Relaxed structures: ZrTe2

In ZrTe2, one Zr atom in 9 was replaced by Mg, K or Sn. All runs used one cell of 27 atoms, in which the atoms and the lattice relaxed.

Mg substituting for Zr in ZrTe2 (P-3m1), 1 in 9, relaxed in r2SCAN+rVV10:
{"group": "R-3m", "cell": {"a": 11.981, "c": 20.077}, "sites": [["Mg", "3a", 0, 0, 0], ["Te", "18h", 0.107, 0.5535, 0.7545], ["Te", "18h", 0.111, 0.2219, 0.4209], ["Te", "18h", 0.111, 0.222, 0.7551], ["Zr", "6c", 0, 0, 0.3335], ["Zr", "18f", 0, 0.3307, 0]]}

Mg substituting for Zr in ZrTe2 (P-3m1), 1 in 9, relaxed in rVV10:
{"group": "R-3m", "cell": {"a": 12.096, "c": 20.12}, "sites": [["Mg", "3a", 0, 0, 0], ["Te", "18h", 0.1071, 0.5535, 0.7554], ["Te", "18h", 0.1109, 0.2219, 0.4221], ["Te", "18h", 0.111, 0.222, 0.7562], ["Zr", "6c", 0, 0, 0.3335], ["Zr", "18f", 0, 0.3311, 0]]}

K substituting for Zr in ZrTe2 (P-3m1), 1 in 9, relaxed in r2SCAN+rVV10:
{"group": "R-3m", "cell": {"a": 12.172, "c": 19.967}, "sites": [["K", "3a", 0, 0, 0], ["Te", "18h", 0.0832, 0.5416, 0.7576], ["Te", "18h", 0.109, 0.218, 0.4193], ["Te", "18h", 0.1103, 0.5551, 0.422], ["Zr", "6c", 0, 0, 0.3303], ["Zr", "18f", 0, 0.3328, 0]]}

K substituting for Zr in ZrTe2 (P-3m1), 1 in 9, relaxed in rVV10:
{"group": "R-3m", "cell": {"a": 12.285, "c": 20.027}, "sites": [["K", "3a", 0, 0, 0], ["Te", "18h", 0.0843, 0.5421, 0.7586], ["Te", "18h", 0.1092, 0.2184, 0.4203], ["Te", "18h", 0.1104, 0.5552, 0.4231], ["Zr", "6c", 0, 0, 0.3304], ["Zr", "18f", 0, 0.3324, 0]]}

Sn substituting for Zr in ZrTe2 (P-3m1), 1 in 9, relaxed in r2SCAN+rVV10:
{"group": "R-3m", "cell": {"a": 12.059, "c": 20.192}, "sites": [["Sn", "3a", 0, 0, 0], ["Te", "18h", 0.1036, 0.5518, 0.753], ["Te", "18h", 0.1102, 0.2205, 0.4213], ["Te", "18h", 0.1111, 0.2221, 0.7542], ["Zr", "6c", 0, 0, 0.3321], ["Zr", "18f", 0, 0.337, 0]]}

Sn substituting for Zr in ZrTe2 (P-3m1), 1 in 9, relaxed in rVV10:
{"group": "R-3m", "cell": {"a": 12.19, "c": 20.13}, "sites": [["Sn", "3a", 0, 0, 0], ["Te", "18h", 0.0979, 0.5489, 0.7552], ["Te", "18h", 0.1099, 0.2198, 0.4226], ["Te", "18h", 0.111, 0.222, 0.7561], ["Zr", "6c", 0, 0, 0.3321], ["Zr", "18f", 0, 0.3367, 0]]}
